Relaxed structures from a DFT study of interstitial Ni in ZnTe (F-43m)

They can include metastable forms and reference structures, such as a clean host or a free molecule. Learned potentials proposed many of the starting structures, and made any amorphous part.

A periodic cell (NiTe27Zn27, charge +2, atomic moments summing to 1.7 μB), relaxed in r2SCAN+rVV10:
55
Lattice="9.1221 0 -9.1221 0 9.1221 -9.1221 9.1221 9.1221 0" pbc="T T T"
Te 10.653 10.611 -16.745
Te 13.684 13.642 -16.741
Te 16.725 16.672 -16.75
Te 10.633 7.574 -13.691
Te 7.599 10.638 -13.682
Te 13.676 10.617 -13.703
Te 16.717 13.643 -13.712
Te 10.58 13.672 -13.68
Te 13.677 16.779 -13.699
Ni 12.893 14.428 -12.917
Zn 6.152 6.094 -12.204
Zn 9.109 9.102 -12.189
Zn 12.141 12.069 -12.145
Te 10.636 4.538 -10.659
Te 13.671 7.572 -10.657
Te 16.721 10.612 -10.679
Te 7.595 7.582 -10.645
Te 4.558 10.628 -10.648
Te 10.613 10.6 -10.64
Te 7.588 13.652 -10.648
Te 13.656 13.67 -10.594
Te 10.613 16.727 -10.627
Zn 6.16 2.983 -9.106
Zn 2.981 6.123 -9.076
Zn 9.123 6.066 -9.147
Zn 6.063 9.118 -9.132
Zn 12.167 9.104 -9.135
Zn 18.217 9.131 -9.117
Zn 9.109 12.165 -9.124
Te 7.596 4.563 -7.606
Te 4.557 7.59 -7.603
Te 10.621 7.584 -7.619
Te 7.603 10.604 -7.626
Te 13.665 10.632 -7.623
Te 10.627 13.652 -7.603
Zn 6.183 0.06 -6.194
Zn 9.093 2.98 -6.17
Zn 12.191 6.108 -6.174
Zn 3.037 3.046 -6.078
Zn 6.057 6.08 -6.077
Zn 3.024 9.107 -6.082
Zn 9.111 9.12 -6.079
Zn 6.083 12.133 -6.107
Zn 9.125 15.197 -6.083
Te 4.552 4.541 -4.569
Te 7.585 7.582 -4.576
Te 10.634 10.624 -4.579
Zn 3.032 6.072 -3.053
Zn 2.99 0.033 -3.002
Zn 6.061 3.045 -3.049
Zn 9.065 6.124 -2.996
Zn 6.06 9.107 -3.05
Zn 9.126 12.159 -3.05
Zn 3.024 3.034 -0.023
Zn 6.063 6.069 -0.023

A periodic cell (NiTe27Zn27, charge +4), relaxed in r2SCAN+rVV10:
55
Lattice="9.1221 0 -9.1221 0 9.1221 -9.1221 9.1221 9.1221 0" pbc="T T T"
Te 10.69 10.664 -16.689
Te 13.696 13.641 -16.744
Te 16.721 16.691 -16.728
Zn 9.142 6.089 -15.188
Te 10.646 7.576 -13.679
Te 13.696 10.608 -13.702
Te 16.742 13.64 -13.706
Te 13.728 16.66 -13.728
Te 7.637 10.667 -13.635
Te 10.726 13.73 -13.597
Zn 6.207 6.087 -12.166
Zn 9.148 9.101 -12.166
Zn 12.161 12.046 -12.164
Zn 12.167 18.21 -12.156
Ni 12.165 15.438 -12.15
Te 10.65 4.541 -10.657
Te 13.674 7.574 -10.652
Te 16.685 10.655 -10.696
Te 13.596 13.73 -10.738
Te 7.617 7.601 -10.629
Te 4.556 10.584 -10.65
Te 10.626 10.61 -10.626
Te 7.583 13.644 -10.625
Te 10.593 16.666 -10.59
Zn 9.146 6.074 -9.15
Zn 6.123 3.042 -9.072
Zn 15.183 6.088 -9.141
Zn 6.092 9.131 -9.115
Zn 12.163 9.094 -9.149
Zn 9.116 12.159 -9.117
Zn 8.997 0.191 -8.988
Zn 3.042 6.085 -9.003
Te 7.601 4.594 -7.603
Te 4.581 7.599 -7.59
Te 10.626 7.594 -7.617
Te 7.603 10.623 -7.601
Te 13.631 10.653 -7.632
Te 10.627 13.639 -7.585
Zn 6.217 0.185 -6.201
Zn 12.175 6.093 -6.194
Zn 9.101 3.068 -6.108
Zn 6.058 6.075 -6.056
Zn 3.039 9.095 -6.061
Zn 9.115 9.126 -6.089
Zn 6.084 12.155 -6.091
Zn 3.034 3.041 -6.035
Te 4.552 4.541 -4.552
Te 7.59 7.593 -4.575
Te 10.648 10.578 -4.554
Zn 0.04 3.041 -3.048
Zn 6.043 3.046 -3.031
Zn 3.039 6.077 -3.044
Zn 9.017 6.093 -3.027
Zn 6.055 9.093 -3.045
Zn 3.048 3.044 -0.044

A periodic cell (NiTe27Zn27, charge +4, atomic moments summing to 3.1 μB), relaxed in r2SCAN+rVV10:
55
Lattice="9.1221 0 -9.1221 0 9.1221 -9.1221 9.1221 9.1221 0" pbc="T T T"
Te 10.672 10.66 -16.695
Te 13.69 13.663 -16.724
Te 16.713 16.702 -16.711
Zn 9.118 6.091 -15.181
Zn 12.159 9.125 -15.163
Zn 15.201 12.166 -15.197
Te 10.625 7.587 -13.675
Te 13.676 10.637 -13.675
Te 10.629 13.694 -13.678
Te 16.726 13.658 -13.693
Te 13.696 16.727 -13.687
Te 7.615 10.663 -13.633
Zn 6.165 6.084 -12.177
Zn 15.178 9.121 -12.152
Ni 12.156 15.277 -12.153
Zn 12.156 6.101 -12.143
Zn 9.135 9.121 -12.142
Zn 12.162 12.094 -12.134
Te 16.696 10.66 -10.673
Te 10.632 4.55 -10.646
Te 7.59 7.6 -10.636
Te 13.673 7.59 -10.632
Te 4.552 10.626 -10.634
Te 10.626 10.63 -10.624
Te 7.583 13.667 -10.617
Te 13.659 13.707 -10.639
Te 10.618 16.723 -10.609
Zn 12.169 3.067 -9.13
Zn 9.14 6.104 -9.133
Zn 15.182 6.091 -9.121
Zn 6.079 9.14 -9.099
Zn 12.153 9.117 -9.125
Zn 9.108 12.169 -9.103
Zn 8.989 0.169 -8.983
Zn 6.163 2.996 -9.022
Zn 3.004 6.088 -9.006
Te 7.595 4.612 -7.594
Te 4.545 7.604 -7.585
Te 10.622 7.603 -7.6
Te 7.59 10.629 -7.592
Te 13.633 10.66 -7.612
Te 10.607 13.658 -7.572
Zn 6.205 0.177 -6.197
Zn 12.177 6.102 -6.165
Zn 9.05 3.014 -6.137
Zn 3.017 3.063 -6.055
Zn 9.108 9.136 -6.071
Zn 6.054 6.1 -6.048
Te 7.578 7.603 -4.56
Te 10.62 10.633 -4.566
Te 4.536 4.554 -4.55
Zn 0.011 3.062 -3.051
Zn 3.018 0.066 -3.043
Zn 6.056 3.069 -3.016
Zn 9.016 6.106 -3.009

A periodic cell (NiTe27Zn27), relaxed in r2SCAN+rVV10:
55
Lattice="9.1221 0 -9.1221 0 9.1221 -9.1221 9.1221 9.1221 0" pbc="T T T"
Te 10.658 10.628 -16.732
Te 13.695 13.666 -16.737
Te 16.735 16.696 -16.739
Zn 12.191 15.179 -15.206
Zn 15.246 18.242 -15.246
Te 10.642 7.599 -13.68
Te 7.602 10.631 -13.685
Te 13.691 10.627 -13.686
Te 10.585 13.7 -13.671
Te 16.735 13.669 -13.692
Te 13.665 16.774 -13.67
Ni 12.901 14.46 -12.891
Zn 12.163 6.086 -12.16
Zn 9.125 9.124 -12.156
Zn 12.187 12.164 -12.175
Zn 15.204 15.187 -12.187
Te 7.586 7.583 -10.661
Te 10.657 10.649 -10.657
Te 16.732 10.627 -10.659
Te 10.641 4.558 -10.642
Te 13.682 7.597 -10.643
Te 4.57 10.644 -10.64
Te 7.598 13.672 -10.639
Te 13.671 13.707 -10.576
Te 10.641 16.721 -10.639
Zn 6.118 3.007 -9.119
Zn 3.021 6.115 -9.085
Zn 9.123 6.094 -9.124
Zn 6.09 9.123 -9.127
Zn 12.157 9.12 -9.124
Zn 9.13 12.166 -9.125
Te 7.603 4.558 -7.604
Te 4.571 7.607 -7.592
Te 10.66 7.578 -7.589
Te 7.612 10.632 -7.608
Te 13.682 10.63 -7.605
Te 10.64 13.675 -7.595
Zn 3.047 3.045 -6.08
Zn 9.12 3.008 -6.117
Zn 0.011 6.075 -6.072
Zn 6.082 6.082 -6.075
Zn 3.047 9.12 -6.072
Zn 9.133 9.118 -6.087
Zn 6.083 12.161 -6.078
Te 4.561 4.558 -4.56
Te 7.6 7.603 -4.566
Te 10.639 10.645 -4.569
Zn 3.02 0.032 -3.019
Zn 0.009 3.05 -3.047
Zn 6.083 3.046 -3.044
Zn 9.099 6.106 -3.018
Zn 6.078 9.115 -3.045
Zn 0.006 0.001 -0.004
Zn 3.047 3.048 -0.009
Zn 6.076 6.074 -0.01

A periodic cell (NiTe27Zn27, charge -2), relaxed in r2SCAN+rVV10:
55
Lattice="9.1221 0 -9.1221 0 9.1221 -9.1221 9.1221 9.1221 0" pbc="T T T"
Te 13.807 13.749 -16.991
Te 10.7 10.707 -16.767
Te 16.797 16.786 -16.793
Zn 12.764 14.775 -14.769
Zn 14.692 12.885 -14.701
Te 16.988 13.73 -13.816
Te 13.746 16.995 -13.762
Te 10.693 7.673 -13.708
Te 7.676 10.663 -13.688
Te 13.626 10.696 -13.629
Te 10.606 13.637 -13.601
Ni 13.039 13.161 -13.031
Zn 14.767 14.776 -12.777
Zn 6.114 12.179 -12.176
Zn 8.96 8.937 -12.149
Zn 11.762 11.808 -11.771
Te 7.403 7.356 -10.793
Te 10.661 4.627 -10.659
Te 13.714 7.676 -10.699
Te 16.767 10.71 -10.704
Te 7.683 13.683 -10.681
Te 10.696 16.775 -10.693
Te 4.644 10.635 -10.633
Te 13.597 13.63 -10.602
Te 10.368 10.316 -10.374
Zn 6.105 3.093 -9.167
Zn 6.287 9.08 -9.162
Zn 3.074 6.131 -9.143
Zn 9.126 6.26 -9.136
Zn 12.152 8.944 -8.967
Zn 8.981 12.104 -8.974
Te 13.689 10.664 -7.677
Te 10.682 13.679 -7.679
Te 7.627 4.586 -7.627
Te 4.596 7.643 -7.627
Te 7.468 10.659 -7.465
Te 10.776 7.37 -7.42
Zn 9.169 9.09 -6.279
Zn 6.173 0.142 -6.173
Zn 0.156 6.172 -6.187
Zn 3.06 3.054 -6.108
Zn 9.168 3.092 -6.105
Zn 6.106 6.115 -6.104
Zn 3.106 9.204 -6.108
Te 4.588 4.569 -4.585
Te 7.63 7.644 -4.598
Te 10.642 10.633 -4.635
Zn 3.077 0.126 -3.066
Zn 0.098 3.085 -3.089
Zn 3.072 6.117 -3.068
Zn 9.148 6.137 -3.072
Zn 6.112 9.207 -3.111
Zn 6.196 6.18 -0.158
Zn 0.062 0.081 -0.064
Zn 3.092 3.086 -0.089

A periodic cell (NiTe27Zn27, charge -1, atomic moments summing to 0.5 μB), relaxed in r2SCAN+rVV10:
55
Lattice="9.1221 0 -9.1221 0 9.1221 -9.1221 9.1221 9.1221 0" pbc="T T T"
Te 13.764 13.747 -16.953
Te 10.696 10.69 -16.767
Te 16.789 16.773 -16.789
Zn 12.219 9.2 -15.222
Zn 12.503 14.929 -14.979
Zn 14.818 12.726 -14.822
Te 16.948 13.741 -13.762
Te 13.756 16.866 -13.756
Te 10.69 7.663 -13.705
Te 7.658 10.659 -13.695
Te 13.603 10.726 -13.599
Te 10.636 13.619 -13.597
Ni 13.136 13.323 -13.127
Zn 14.982 14.934 -12.487
Zn 8.991 8.978 -12.161
Zn 15.229 9.202 -12.214
Zn 11.846 11.866 -11.846
Te 10.667 4.603 -10.667
Te 7.447 7.408 -10.743
Te 13.704 7.667 -10.695
Te 4.63 10.625 -10.659
Te 16.772 10.69 -10.693
Te 7.671 13.681 -10.679
Te 10.697 16.763 -10.695
Te 13.594 13.612 -10.627
Te 10.415 10.386 -10.425
Zn 6.114 3.067 -9.163
Zn 3.062 6.125 -9.144
Zn 9.127 6.167 -9.133
Zn 6.211 9.104 -9.135
Zn 12.154 8.981 -8.997
Zn 8.987 12.117 -8.989
Te 13.69 10.655 -7.661
Te 10.674 13.676 -7.67
Te 7.616 4.569 -7.616
Te 4.582 7.63 -7.617
Te 10.734 7.414 -7.457
Te 7.463 10.676 -7.465
Zn 6.157 0.099 -6.158
Zn 0.135 6.164 -6.176
Zn 9.134 9.105 -6.213
Zn 3.06 3.057 -6.111
Zn 9.169 3.072 -6.112
Zn 6.098 6.108 -6.096
Te 4.581 4.565 -4.584
Te 7.617 7.631 -4.583
Te 10.659 10.621 -4.632
Zn 3.093 0.07 -3.092
Zn 0.097 3.052 -3.085
Zn 6.112 3.06 -3.059
Zn 3.072 6.112 -3.07
Zn 9.15 6.13 -3.063
Zn 0.063 0.057 -0.058
Zn 3.084 3.054 -0.091
Zn 6.179 6.17 -0.139

A periodic cell (NiTe27Zn27, charge +1, atomic moments summing to 0.9 μB), relaxed in r2SCAN+rVV10:
55
Lattice="9.1221 0 -9.1221 0 9.1221 -9.1221 9.1221 9.1221 0" pbc="T T T"
Te 13.68 13.642 -16.751
Te 16.727 16.67 -16.751
Te 10.651 10.607 -16.747
Te 10.632 7.58 -13.689
Te 7.602 10.64 -13.685
Te 13.672 10.623 -13.699
Te 16.726 13.641 -13.708
Te 10.57 13.672 -13.673
Te 13.673 16.778 -13.691
Ni 12.841 14.47 -12.862
Zn 9.108 9.097 -12.183
Zn 12.14 12.081 -12.154
Zn 15.253 15.199 -12.224
Te 10.632 4.542 -10.656
Te 7.585 7.575 -10.653
Te 13.668 7.577 -10.657
Te 16.724 10.609 -10.678
Te 7.59 13.66 -10.653
Te 4.562 10.635 -10.646
Te 10.616 10.605 -10.643
Te 13.651 13.668 -10.586
Te 10.627 16.726 -10.642
Zn 6.162 2.981 -9.111
Zn 2.994 6.121 -9.081
Zn 9.125 6.071 -9.145
Zn 6.07 9.114 -9.134
Zn 12.162 9.098 -9.134
Zn 18.226 9.117 -9.126
Zn 9.109 12.16 -9.127
Te 7.597 4.564 -7.607
Te 4.559 7.597 -7.603
Te 10.629 7.579 -7.607
Te 7.599 10.615 -7.623
Te 13.668 10.633 -7.624
Te 10.631 13.658 -7.608
Zn 6.175 0.046 -6.187
Zn 9.1 2.979 -6.17
Zn 12.207 6.09 -6.154
Zn 3.039 3.043 -6.081
Zn 6.061 6.078 -6.08
Zn 3.028 9.104 -6.079
Zn 9.112 9.117 -6.087
Zn 6.075 12.14 -6.102
Zn 9.129 15.188 -6.082
Te 4.554 4.548 -4.569
Te 7.582 7.594 -4.578
Te 10.634 10.629 -4.581
Zn 6.064 3.042 -3.05
Zn 3.029 6.068 -3.051
Zn 6.057 9.103 -3.054
Zn 9.13 12.152 -3.05
Zn 3.006 0.038 -3.014
Zn 9.068 6.123 -3.01
Zn 3.023 3.029 -0.026
Zn 6.061 6.062 -0.026

A periodic cell (NiTe27Zn27, charge +3, atomic moments summing to 2.4 μB), relaxed in r2SCAN+rVV10:
55
Lattice="9.1221 0 -9.1221 0 9.1221 -9.1221 9.1221 9.1221 0" pbc="T T T"
Te 16.725 16.67 -16.754
Te 10.647 10.607 -16.75
Te 13.678 13.64 -16.736
Te 10.639 7.575 -13.697
Te 7.602 10.636 -13.673
Te 13.679 10.617 -13.708
Te 10.566 13.647 -13.705
Te 16.71 13.652 -13.715
Te 13.669 16.782 -13.696
Ni 12.863 14.453 -12.887
Zn 6.173 6.109 -12.186
Zn 9.123 9.105 -12.188
Zn 12.149 12.052 -12.149
Te 10.638 4.538 -10.66
Te 13.677 7.572 -10.662
Te 16.723 10.613 -10.685
Te 7.609 7.596 -10.636
Te 4.555 10.625 -10.645
Te 10.618 10.606 -10.642
Te 7.586 13.642 -10.648
Te 13.681 13.647 -10.586
Te 10.611 16.726 -10.631
Zn 6.188 2.95 -9.065
Zn 2.986 6.127 -9.081
Zn 9.126 6.074 -9.148
Zn 6.061 9.127 -9.124
Zn 12.171 9.104 -9.144
Zn 18.208 9.132 -9.117
Zn 9.111 12.164 -9.121
Te 7.599 4.57 -7.607
Te 4.561 7.584 -7.606
Te 10.614 7.591 -7.631
Te 7.606 10.605 -7.627
Te 13.658 10.627 -7.618
Te 10.638 13.652 -7.613
Zn 6.196 0.062 -6.198
Zn 9.058 2.954 -6.191
Zn 12.171 6.118 -6.188
Zn 3.03 3.05 -6.074
Zn 0.01 6.078 -6.089
Zn 6.056 6.089 -6.073
Zn 3.026 9.109 -6.091
Zn 9.107 9.125 -6.077
Zn 6.087 12.132 -6.111
Te 4.554 4.535 -4.572
Te 7.596 7.574 -4.579
Te 10.625 10.63 -4.578
Zn 3.033 6.084 -3.053
Zn 6.067 9.102 -3.054
Zn 2.979 0.041 -3.002
Zn 0 3.049 -3.049
Zn 6.051 3.048 -3.041
Zn 9.06 6.111 -2.986
Zn 3.019 3.035 -0.022
Zn 6.058 6.067 -0.02

A periodic cell (NiTe27Zn27, charge +3, atomic moments summing to 0.9 μB), relaxed in r2SCAN+rVV10:
55
Lattice="9.1221 0 -9.1221 0 9.1221 -9.1221 9.1221 9.1221 0" pbc="T T T"
Te 16.724 16.667 -16.75
Te 10.652 10.61 -16.741
Te 13.686 13.637 -16.741
Zn 12.146 9.111 -15.207
Te 10.633 7.569 -13.693
Te 7.6 10.637 -13.683
Te 13.677 10.61 -13.704
Te 16.718 13.636 -13.716
Te 10.585 13.671 -13.679
Te 13.674 16.776 -13.694
Ni 12.912 14.408 -12.938
Zn 6.157 6.099 -12.208
Zn 9.108 9.106 -12.19
Zn 12.138 12.067 -12.142
Te 10.637 4.532 -10.659
Te 13.673 7.569 -10.655
Te 16.72 10.608 -10.677
Te 7.593 7.579 -10.644
Te 4.556 10.622 -10.647
Te 10.61 10.593 -10.637
Te 7.587 13.646 -10.648
Te 13.652 13.665 -10.599
Te 10.604 16.727 -10.622
Zn 9.092 0.018 -9.111
Zn 6.161 2.993 -9.109
Zn 2.979 6.127 -9.082
Zn 9.126 6.074 -9.149
Zn 6.061 9.122 -9.129
Zn 12.17 9.112 -9.133
Zn 9.108 12.17 -9.121
Te 7.596 4.562 -7.607
Te 4.554 7.582 -7.602
Te 10.619 7.583 -7.62
Te 7.603 10.598 -7.625
Te 13.668 10.63 -7.622
Te 10.629 13.648 -7.603
Zn 6.185 0.063 -6.194
Zn 9.095 2.992 -6.169
Zn 12.196 6.119 -6.18
Zn 3.034 3.047 -6.078
Zn 6.056 6.084 -6.075
Zn 9.11 9.126 -6.077
Zn 6.083 12.135 -6.109
Zn 9.125 15.201 -6.087
Te 4.548 4.534 -4.568
Te 7.585 7.577 -4.575
Te 10.632 10.619 -4.575
Zn 3.033 6.08 -3.052
Zn 6.062 9.11 -3.05
Zn 2.984 0.036 -2.996
Zn 6.059 3.048 -3.048
Zn 9.068 6.126 -2.994
Zn 9.125 12.164 -3.049
Zn 3.025 3.038 -0.023
Zn 6.065 6.073 -0.023

A periodic cell (NiTe27Zn27, charge +2, atomic moments summing to 1.7 μB), relaxed in r2SCAN+rVV10:
55
Lattice="9.1221 0 -9.1221 0 9.1221 -9.1221 9.1221 9.1221 0" pbc="T T T"
Zn 9.119 9.108 -18.227
Te 10.646 10.638 -16.74
Te 13.711 13.652 -16.749
Te 16.729 16.716 -16.719
Zn 6.108 9.106 -15.191
Zn 12.132 9.106 -15.208
Zn 9.13 12.127 -15.211
Zn 15.215 12.175 -15.191
Zn 12.297 15.203 -15.211
Te 10.627 7.587 -13.693
Te 7.602 10.642 -13.687
Te 13.638 10.649 -13.702
Te 10.676 13.678 -13.68
Te 16.721 13.676 -13.685
Te 13.695 16.733 -13.659
Zn 9.105 9.1 -12.19
Zn 18.229 12.17 -12.18
Zn 15.217 15.201 -12.179
Zn 3.048 9.137 -12.148
Zn 15.023 9.267 -11.99
Zn 12.206 12.092 -12.028
Te 10.65 4.53 -10.668
Te 7.575 7.605 -10.657
Te 7.6 13.667 -10.654
Te 13.635 7.54 -10.606
Te 4.564 10.642 -10.642
Te 10.578 10.605 -10.619
Te 16.731 10.649 -10.614
Te 13.664 13.72 -10.636
Te 10.652 16.733 -10.641
Zn 9.126 6.082 -9.245
Zn 12.19 9.181 -9.151
Zn 15.069 12.093 -9.176
Zn 3.012 6.1 -9.094
Zn 6.07 9.135 -9.126
Zn 9.107 12.19 -9.096
Zn 6.119 15.202 -9.111
Te 7.574 4.54 -7.65
Te 4.554 7.611 -7.611
Te 7.581 10.643 -7.61
Te 10.636 13.679 -7.598
Te 10.569 7.51 -7.529
Te 13.652 10.609 -7.544
Zn 3.016 3.07 -6.064
Zn 6.041 6.13 -6.054
Zn 9.111 9.223 -6.068
Zn 9.116 15.2 -6.083
Ni 8.95 5.997 -5.944
Te 4.57 4.554 -4.564
Te 7.559 7.671 -4.51
Te 10.651 10.641 -4.541
Zn 3.017 6.076 -3.077
Zn 6.078 3.04 -3.043
Zn 9.101 6.117 -2.985
Zn 3.046 3.041 -0.009

A periodic cell (NiTe27Zn27, charge -1, atomic moments summing to 0.7 μB), relaxed in r2SCAN+rVV10:
55
Lattice="9.1221 0 -9.1221 0 9.1221 -9.1221 9.1221 9.1221 0" pbc="T T T"
Te 16.605 16.775 -16.852
Te 10.61 10.673 -16.764
Te 13.623 13.776 -16.801
Zn 18.16 15.314 -15.306
Zn 12.098 9.149 -15.23
Zn 15.023 12.194 -15.214
Te 10.617 7.588 -13.717
Te 13.632 10.603 -13.668
Te 7.581 10.674 -13.73
Te 10.619 13.704 -13.72
Te 16.638 13.725 -13.704
Te 13.642 16.777 -13.734
Zn 9.103 9.15 -12.233
Zn 12.13 12.186 -12.2
Zn 18.202 12.232 -12.201
Zn 15.142 15.266 -12.184
Zn 12.206 6.184 -12.133
Zn 15.146 9.079 -12.114
Te 10.616 4.609 -10.689
Te 7.569 7.646 -10.688
Te 10.659 10.608 -10.698
Te 4.522 10.702 -10.694
Te 16.699 10.678 -10.695
Te 13.655 13.707 -10.681
Te 7.538 13.773 -10.715
Te 10.61 16.775 -10.693
Te 13.794 7.494 -10.539
Zn 9.116 12.201 -9.301
Zn 9.099 6.132 -9.162
Zn 12.221 9.082 -9.198
Zn 6.032 9.173 -9.181
Zn 15.182 12.19 -9.159
Zn 12.156 15.265 -9.187
Zn 12.135 3.103 -9.139
Zn 18.194 9.163 -9.139
Ni 6.137 15.123 -9.079
Te 7.548 10.687 -7.661
Zn 7.469 13.738 -7.725
Te 10.637 13.724 -7.693
Te 7.574 4.597 -7.645
Te 4.53 7.646 -7.64
Te 10.608 7.653 -7.642
Te 13.645 10.675 -7.644
Zn 9.1 3.08 -6.122
Zn 6.058 6.133 -6.113
Zn 12.121 6.119 -6.122
Zn 9.086 9.182 -6.131
Zn 15.201 9.166 -6.143
Zn 12.146 12.23 -6.135
Te 4.53 4.609 -4.597
Te 7.579 7.652 -4.605
Te 10.601 10.707 -4.617
Zn 6.083 3.098 -3.082
Zn 9.099 6.115 -3.092
Zn 12.126 9.186 -3.091

A periodic cell (NiTe27Zn27, charge -1, atomic moments summing to 0.6 μB), relaxed in r2SCAN+rVV10:
55
Lattice="9.1221 0 -9.1221 0 9.1221 -9.1221 9.1221 9.1221 0" pbc="T T T"
Te 13.79 13.66 -16.808
Te 10.629 10.569 -16.691
Te 16.74 16.721 -16.744
Zn 6.098 9.111 -15.197
Zn 9.159 12.143 -15.19
Te 10.666 7.603 -13.7
Te 7.604 10.641 -13.679
Te 13.707 10.654 -13.71
Te 16.735 13.687 -13.705
Te 13.652 16.695 -13.742
Te 10.636 13.742 -13.604
Zn 6.098 6.129 -12.2
Zn 9.123 9.108 -12.17
Zn 12.204 12.158 -12.168
Zn 3.173 9.182 -12.142
Zn 6.042 12.075 -12.118
Te 10.691 4.554 -10.762
Te 13.709 7.607 -10.666
Te 10.653 10.642 -10.661
Te 7.611 13.672 -10.68
Te 13.714 13.697 -10.659
Te 10.69 16.759 -10.662
Te 7.633 7.575 -10.63
Te 16.756 10.652 -10.649
Te 4.476 10.754 -10.555
Zn 6.059 9.184 -9.254
Zn 9.203 6.008 -9.158
Zn 12.208 9.147 -9.156
Zn 6.136 15.212 -9.166
Zn 6.111 3.048 -9.14
Zn 3.062 6.107 -9.133
Zn 0.029 9.115 -9.132
Zn 9.126 12.184 -9.135
Zn 11.286 3.911 -8.268
Te 7.545 4.61 -7.554
Te 4.592 7.634 -7.641
Te 10.61 7.691 -7.614
Te 7.598 10.638 -7.646
Te 13.711 10.649 -7.605
Te 10.665 13.685 -7.622
Ni 9.943 5.255 -6.868
Zn 12.2 6.028 -6.217
Zn 3.057 3.061 -6.079
Zn 0.022 6.09 -6.1
Zn 6.037 6.138 -6.061
Zn 3.076 9.11 -6.096
Zn 9.112 9.199 -6.081
Zn 6.116 12.176 -6.116
Te 4.597 4.549 -4.562
Te 7.615 7.625 -4.568
Te 10.68 10.635 -4.562
Zn 3.083 6.094 -3.089
Zn 6.105 9.155 -3.051
Zn 9.139 12.164 -3.083
Zn 9.117 6.137 -2.994

A periodic cell (NiTe27Zn27, charge -2), relaxed in r2SCAN+rVV10:
55
Lattice="9.1221 0 -9.1221 0 9.1221 -9.1221 9.1221 9.1221 0" pbc="T T T"
Te 16.551 16.779 -16.905
Te 10.605 10.667 -16.769
Te 13.648 13.81 -16.838
Zn 15.14 12.264 -15.266
Zn 12.083 9.144 -15.211
Te 10.528 7.543 -13.815
Te 7.573 10.668 -13.733
Te 13.643 10.656 -13.73
Te 10.624 13.708 -13.718
Te 13.659 16.762 -13.703
Te 16.624 13.706 -13.581
Zn 9.133 9.144 -12.258
Zn 9.075 3.091 -12.152
Zn 12.142 6.221 -12.194
Zn 15.096 9.117 -12.151
Zn 12.136 12.172 -12.201
Zn 6.035 6.137 -12.121
Te 10.638 4.605 -10.685
Te 7.596 7.663 -10.674
Te 16.691 10.645 -10.687
Te 4.542 10.695 -10.673
Te 10.608 10.656 -10.691
Te 13.666 13.687 -10.669
Te 7.502 13.81 -10.696
Te 10.631 16.759 -10.674
Te 13.724 7.535 -10.609
Zn 3.09 6.132 -9.175
Zn 9.12 6.131 -9.16
Zn 12.187 9.119 -9.234
Zn 9.069 12.264 -9.2
Zn 12.153 3.106 -9.117
Zn 18.184 9.141 -9.128
Zn 6.065 9.172 -9.15
Zn 15.19 12.167 -9.146
Zn 7.446 13.829 -7.773
Te 10.748 13.707 -7.707
Te 7.577 4.599 -7.64
Te 10.639 7.641 -7.636
Te 4.543 7.658 -7.622
Te 7.586 10.634 -7.629
Te 13.651 10.647 -7.639
Zn 8.934 15.145 -6.27
Zn 3.063 3.098 -6.14
Zn 9.102 3.075 -6.117
Zn 6.059 6.132 -6.096
Zn 12.155 6.103 -6.122
Zn 9.1 9.136 -6.115
Zn 15.207 9.141 -6.149
Te 4.531 4.608 -4.576
Te 7.58 7.643 -4.574
Te 10.608 10.707 -4.608
Zn 3.01 0.068 -3.077
Zn 6.097 3.104 -3.063
Zn 9.099 6.102 -3.065
Ni 6.038 6.084 -0.062

A periodic cell (NiTe27Zn27, charge +1, atomic moments summing to 0.9 μB), relaxed in r2SCAN+rVV10:
55
Lattice="9.1221 0 -9.1221 0 9.1221 -9.1221 9.1221 9.1221 0" pbc="T T T"
Te 13.627 13.696 -16.823
Te 16.684 16.797 -16.763
Te 10.606 10.67 -16.744
Zn 9.162 6.319 -15.179
Zn 12.134 9.163 -15.243
Zn 14.994 12.15 -15.179
Te 16.673 13.737 -13.78
Te 13.628 16.771 -13.762
Te 7.594 10.67 -13.732
Te 10.612 13.722 -13.724
Te 10.713 7.645 -13.623
Te 13.634 10.6 -13.637
Zn 9.093 9.163 -12.204
Zn 12.134 12.223 -12.2
Zn 15.13 15.291 -12.22
Zn 12.24 6.119 -12.095
Zn 15.186 9.082 -12.112
Te 10.587 4.599 -10.698
Te 7.559 7.641 -10.697
Te 10.702 10.596 -10.703
Te 4.492 10.669 -10.723
Te 16.681 10.709 -10.697
Te 7.517 13.685 -10.713
Te 13.648 13.736 -10.689
Te 10.572 16.77 -10.705
Te 13.821 7.48 -10.519
Zn 9.163 12.146 -9.344
Zn 9.095 0.092 -9.186
Zn 12.082 3.045 -9.201
Zn 9.076 6.125 -9.17
Zn 12.228 9.078 -9.151
Zn 6.003 9.17 -9.211
Zn 15.171 12.229 -9.161
Zn 12.118 15.291 -9.206
Ni 6.216 15.101 -9.011
Te 4.521 7.641 -7.655
Te 10.581 7.652 -7.661
Te 7.542 10.73 -7.676
Te 13.636 10.706 -7.654
Te 10.556 13.737 -7.669
Te 7.574 4.599 -7.647
Zn 7.569 13.721 -7.638
Zn 6.024 0.095 -6.113
Zn 9.092 3.099 -6.124
Zn 6.048 6.12 -6.142
Zn 12.107 6.146 -6.149
Zn 9.084 9.193 -6.126
Zn 12.109 12.211 -6.12
Te 4.518 4.601 -4.625
Te 7.551 7.647 -4.632
Te 10.599 10.683 -4.622
Zn 6.014 3.042 -3.137
Zn 9.065 6.144 -3.105
Zn 12.105 9.152 -3.107
Zn 9.097 12.203 -3.109
